BaPr2Mn3O9 (C2/m)

The starting structure is Materials Project mp-1227914.

VASP relaxed the atoms and the lattice in PBE+U, with PBE PAW potentials (O, Mn_pv, Ba_sv_GW, Pr_3), a 520 eV cutoff, Gaussian smearing of 0.05 eV, U = 3.9 eV on Mn d and 5×5×2 k-points along the computed cell's own vectors. r2SCAN was run once at that geometry, with no U, from the same starting spins. The spins are collinear and spin–orbit coupling is left out, so no moment has an orbital part. An atom's moment is the part within a sphere round it, so the atoms' moments needn't add up to the cell's. In a test, such moments on V to Ni lay typically 0.2 to 0.4 μB from measured ordered moments. In a test, a search of spin orders like the one below ended with antiparallel spins for three in four known antiferromagnets, and with parallel ones for seven in eight ferromagnets.

Computing times, on virtual CPUs of a shared Intel Xeon server
Method | k-points | Work | Runs | Total CPU time
PBE+U (VASP) | 5×5×2 | 1 cell of 30 atoms, relaxed | 6 | 9.7 h
r2SCAN (VASP) | 5×5×2 | 1 cell of 30 atoms, fixed geometry | 1 | 2.3 h
A total includes any relaxation, mostly from another method's geometry, and further runs for band edges, spin states, other properties or references, whose cells and meshes can differ.

A machine-learned potential finds that the relaxed structure, once disturbed, distorts and gains about 8 meV per atom or more. The 4f electrons of Pr are frozen in the core, as in Pr³⁺, so no computed moment includes theirs. By Hund's rules the free ion has 3.2 μB, from spin and orbit together, and a crystal's field can lower that. In a metal, r2SCAN tends to overstate moments. The PBE+U formation energy is against the pure elements, each relaxed by the same method but with no U on Mn. It includes the fitted corrections of Wang et al. (2021) that the Materials Project uses: −0.687 eV for each O and −1.668 eV for each Mn. In a test on known compounds, such values lay typically 0.05 eV per atom from measured enthalpies, and over 0.18 in one case of ten. It doesn't show whether the crystal is stable against other compounds.

Net spin moment of the 30-atom cell, without the 4f electrons of Pr: PBE+U gives 22.00 μB, r2SCAN gives 22.00 μB
Formation energy: PBE+U gives −2.780 eV/atom
Volume: PBE+U gives 12.31 Å³ per atom

In PBE+U the state given has parallel spins, and no gap or one of under 0.1 eV. Its spins started with sizes of 5 μB on Mn. The crystal was first relaxed from a start with parallel spins, and two other patterns of signs were then tried at that geometry. The first state is the one given. The nearest other had antiparallel spins that don't cancel, with a net moment of 16.00 μB for this cell, and lay 114 meV per atom of Mn above it. An order that wasn't tried may lie lower. The relaxation kept the symmetry of the atoms and their starting spins. Any distortions of under 0.02 Å were then averaged out.

The crystal is monoclinic, C2/m (No. 12), with a = 9.692 Å, b = 5.573 Å, c = 13.680 Å, β = 90.8°. These and the sites are of the conventional cell, and the computed one has 30 atoms.

Element | Site | Position | Spin moment in PBE+U, without the 4f electrons of Pr (μB) | Spin moment in r2SCAN, without the 4f electrons of Pr (μB)
O | 8j | 0.0615, 0.2374, 0.4134 | −0.06 | 0.00
O | 8j | 0.3953, 0.2502, 0.0695 | −0.06 | 0.00
O | 8j | 0.2753, 0.2605, 0.2666 | −0.07 | 0.00
O | 4i | 0.3119, 0, 0.4412 | −0.07 | −0.01
O | 4i | 0.0343, 0, 0.2231 | −0.07 | 0.00
O | 4i | 0.6619, 0, 0.0928 | −0.07 | 0.00
Mn | 2d | 0, 1/2, 1/2 | 3.63 | 3.42
Mn | 4i | 0.1598, 0, 0.8300 | 3.82 | 3.61
Mn | 2b | 0, 1/2, 0 | 3.70 | 3.49
Mn | 4i | 0.1718, 0, 0.3325 | 3.78 | 3.57
Ba | 4i | 0.5097, 0, 0.2499 | 0.00 | 0.00
Pr | 4i | 0.1771, 0, 0.0754 | 0.02 | 0.02
Pr | 4i | 0.1578, 0, 0.5805 | 0.02 | 0.02